Relaxed structures: Li3Sb

Films of Li3Sb with (0001) faces were cut to different thicknesses. Each has the bulk's composition, and bare surfaces. The in-plane lattice was held at the bulk's, and all atoms relaxed.

The (0001) surface of Li3Sb (P63/mmc), 4.2 Å film, relaxed in PBE (Quantum ESPRESSO):
4
Lattice="4.6781 0 0 -2.3391 4.0514 0 0 0 15.7047" pbc="T T F"
Li 0 2.701 6.591
Li 0 0 7.852
Sb 2.339 1.35 7.852
Li 0 2.701 9.114

The (0001) surface of Li3Sb (P63/mmc), 8.3 Å film, relaxed in PBE (Quantum ESPRESSO):
8
Lattice="4.6781 0 0 -2.3391 4.0514 0 0 0 19.8705" pbc="T T F"
Li 0 2.701 6.669
Sb 2.339 1.35 7.771
Li 0 0 7.969
Li 0 2.701 9.28
Li 2.339 1.35 10.591
Li 0 0 11.901
Sb 0 2.701 12.099
Li 2.339 1.35 13.202

The (0001) surface of Li3Sb (P63/mmc), 12.5 Å film, relaxed in PBE (Quantum ESPRESSO):
12
Lattice="4.6781 0 0 -2.3391 4.0514 0 0 0 24.0362" pbc="T T F"
Li 0 2.701 6.658
Sb 2.339 1.35 7.782
Li 0 0 7.963
Li 0 2.701 9.248
Li 2.339 1.35 10.645
Li 0 0 12.018
Sb 0 2.701 12.018
Li 2.339 1.35 13.391
Li 0 2.701 14.789
Li 0 0 16.074
Sb 2.339 1.35 16.254
Li 0 2.701 17.378

The (0001) surface of Li3Sb (P63/mmc), 16.7 Å film, relaxed in PBE (Quantum ESPRESSO):
16
Lattice="4.6781 0 0 -2.3391 4.0514 0 0 0 28.202" pbc="T T F"
Li 0 2.701 6.66
Sb 2.339 1.35 7.781
Li 0 0 7.963
Li 0 2.701 9.253
Li 2.339 1.35 10.64
Li 0 0 12.009
Sb 0 2.701 12.028
Li 2.339 1.35 13.362
Li 0 2.701 14.84
Li 0 0 16.193
Sb 2.339 1.35 16.174
Li 0 2.701 17.562
Li 2.339 1.35 18.949
Li 0 0 20.239
Sb 0 2.701 20.421
Li 2.339 1.35 21.542
